Relaxed structures: Co2Cu3In5

Hydrostatic pressure was applied to Co2Cu3In5. The atoms and the lattice relaxed at each pressure.

Co2Cu3In5 (P3m1), spin-polarized, unstable to distortion according to a learned potential, relaxed in r2SCAN (VASP):
{"group": "P3m1", "cell": {"a": 3.109, "c": 21.331}, "sites": [["Co", "1b", "1/3", "2/3", 0.4781], ["Co", "1b", "1/3", "2/3", 0.6641], ["Cu", "1b", "1/3", "2/3", 0.0081], ["Cu", "1b", "1/3", "2/3", 0.8529], ["Cu", "1c", "2/3", "1/3", 0.9305], ["In", "1b", "1/3", "2/3", 0.2468], ["In", "1c", "2/3", "1/3", 0.1065], ["In", "1c", "2/3", "1/3", 0.3843], ["In", "1c", "2/3", "1/3", 0.5712], ["In", "1c", "2/3", "1/3", 0.7576]]}

Co2Cu3In5 (P3m1), spin-polarized, unstable to distortion according to a learned potential, relaxed in PBEsol (Quantum ESPRESSO):
{"group": "P3m1", "cell": {"a": 3.044, "c": 21.197}, "sites": [["Co", "1b", "1/3", "2/3", 0.4767], ["Co", "1b", "1/3", "2/3", 0.6621], ["Cu", "1b", "1/3", "2/3", 0.0112], ["Cu", "1b", "1/3", "2/3", 0.851], ["Cu", "1c", "2/3", "1/3", 0.9312], ["In", "1b", "1/3", "2/3", 0.249], ["In", "1c", "2/3", "1/3", 0.1105], ["In", "1c", "2/3", "1/3", 0.385], ["In", "1c", "2/3", "1/3", 0.5694], ["In", "1c", "2/3", "1/3", 0.754]]}

Co2Cu3In5 (P3m1), at 4 GPa, spin-polarized, relaxed in r2SCAN (VASP):
{"group": "P3m1", "cell": {"a": 3.039, "c": 21.18}, "sites": [["Co", "1b", "1/3", "2/3", 0.4751], ["Co", "1b", "1/3", "2/3", 0.663], ["Cu", "1b", "1/3", "2/3", 0.0116], ["Cu", "1b", "1/3", "2/3", 0.8531], ["Cu", "1c", "2/3", "1/3", 0.9325], ["In", "1b", "1/3", "2/3", 0.247], ["In", "1c", "2/3", "1/3", 0.1104], ["In", "1c", "2/3", "1/3", 0.3813], ["In", "1c", "2/3", "1/3", 0.5691], ["In", "1c", "2/3", "1/3", 0.7568]]}

Co2Cu3In5 (P3m1), at 4 GPa, spin-polarized, relaxed in PBEsol (Quantum ESPRESSO):
{"group": "P3m1", "cell": {"a": 2.992, "c": 21.018}, "sites": [["Co", "1b", "1/3", "2/3", 0.4747], ["Co", "1b", "1/3", "2/3", 0.6614], ["Cu", "1b", "1/3", "2/3", 0.0136], ["Cu", "1b", "1/3", "2/3", 0.8514], ["Cu", "1c", "2/3", "1/3", 0.9327], ["In", "1b", "1/3", "2/3", 0.2486], ["In", "1c", "2/3", "1/3", 0.1131], ["In", "1c", "2/3", "1/3", 0.3823], ["In", "1c", "2/3", "1/3", 0.5681], ["In", "1c", "2/3", "1/3", 0.754]]}

Co2Cu3In5 (P3m1), at 8 GPa, spin-polarized, relaxed in r2SCAN (VASP):
{"group": "P3m1", "cell": {"a": 2.991, "c": 21.026}, "sites": [["Co", "1b", "1/3", "2/3", 0.4735], ["Co", "1b", "1/3", "2/3", 0.6624], ["Cu", "1b", "1/3", "2/3", 0.0137], ["Cu", "1b", "1/3", "2/3", 0.8534], ["Cu", "1c", "2/3", "1/3", 0.9337], ["In", "1b", "1/3", "2/3", 0.247], ["In", "1c", "2/3", "1/3", 0.1126], ["In", "1c", "2/3", "1/3", 0.3794], ["In", "1c", "2/3", "1/3", 0.568], ["In", "1c", "2/3", "1/3", 0.7564]]}

Co2Cu3In5 (P3m1), at 12 GPa, spin-polarized, relaxed in r2SCAN (VASP):
{"group": "P3m1", "cell": {"a": 2.952, "c": 20.897}, "sites": [["Co", "1b", "1/3", "2/3", 0.4724], ["Co", "1b", "1/3", "2/3", 0.662], ["Cu", "1b", "1/3", "2/3", 0.0151], ["Cu", "1b", "1/3", "2/3", 0.8534], ["Cu", "1c", "2/3", "1/3", 0.9343], ["In", "1b", "1/3", "2/3", 0.247], ["In", "1c", "2/3", "1/3", 0.1142], ["In", "1c", "2/3", "1/3", 0.3782], ["In", "1c", "2/3", "1/3", 0.5672], ["In", "1c", "2/3", "1/3", 0.7562]]}

Co2Cu3In5 (P3m1), at 12 GPa, spin-polarized, relaxed in PBEsol (Quantum ESPRESSO) (doubtful: the cells may be in different spin or electronic states, so their differences needn't come from the stated change):
{"group": "P3m1", "cell": {"a": 2.924, "c": 20.641}, "sites": [["Co", "1b", "1/3", "2/3", 0.4723], ["Co", "1b", "1/3", "2/3", 0.6603], ["Cu", "1b", "1/3", "2/3", 0.0166], ["Cu", "1b", "1/3", "2/3", 0.8519], ["Cu", "1c", "2/3", "1/3", 0.9344], ["In", "1b", "1/3", "2/3", 0.2487], ["In", "1c", "2/3", "1/3", 0.1162], ["In", "1c", "2/3", "1/3", 0.3798], ["In", "1c", "2/3", "1/3", 0.566], ["In", "1c", "2/3", "1/3", 0.7539]]}

Co2Cu3In5 (P3m1), at 16 GPa, spin-polarized, relaxed in r2SCAN (VASP):
{"group": "P3m1", "cell": {"a": 2.919, "c": 20.781}, "sites": [["Co", "1b", "1/3", "2/3", 0.4714], ["Co", "1b", "1/3", "2/3", 0.6615], ["Cu", "1b", "1/3", "2/3", 0.0163], ["Cu", "1b", "1/3", "2/3", 0.8536], ["Cu", "1c", "2/3", "1/3", 0.9352], ["In", "1b", "1/3", "2/3", 0.2469], ["In", "1c", "2/3", "1/3", 0.1154], ["In", "1c", "2/3", "1/3", 0.3771], ["In", "1c", "2/3", "1/3", 0.5665], ["In", "1c", "2/3", "1/3", 0.756]]}

Co2Cu3In5 (P3m1), at 16 GPa, spin-polarized, relaxed in PBEsol (Quantum ESPRESSO) (doubtful: the cells may be in different spin or electronic states, so their differences needn't come from the stated change):
{"group": "P3m1", "cell": {"a": 2.893, "c": 20.548}, "sites": [["Co", "1b", "1/3", "2/3", 0.4715], ["Co", "1b", "1/3", "2/3", 0.6601], ["Cu", "1b", "1/3", "2/3", 0.0176], ["Cu", "1b", "1/3", "2/3", 0.852], ["Cu", "1c", "2/3", "1/3", 0.9349], ["In", "1b", "1/3", "2/3", 0.2486], ["In", "1c", "2/3", "1/3", 0.1171], ["In", "1c", "2/3", "1/3", 0.3787], ["In", "1c", "2/3", "1/3", 0.5656], ["In", "1c", "2/3", "1/3", 0.7539]]}
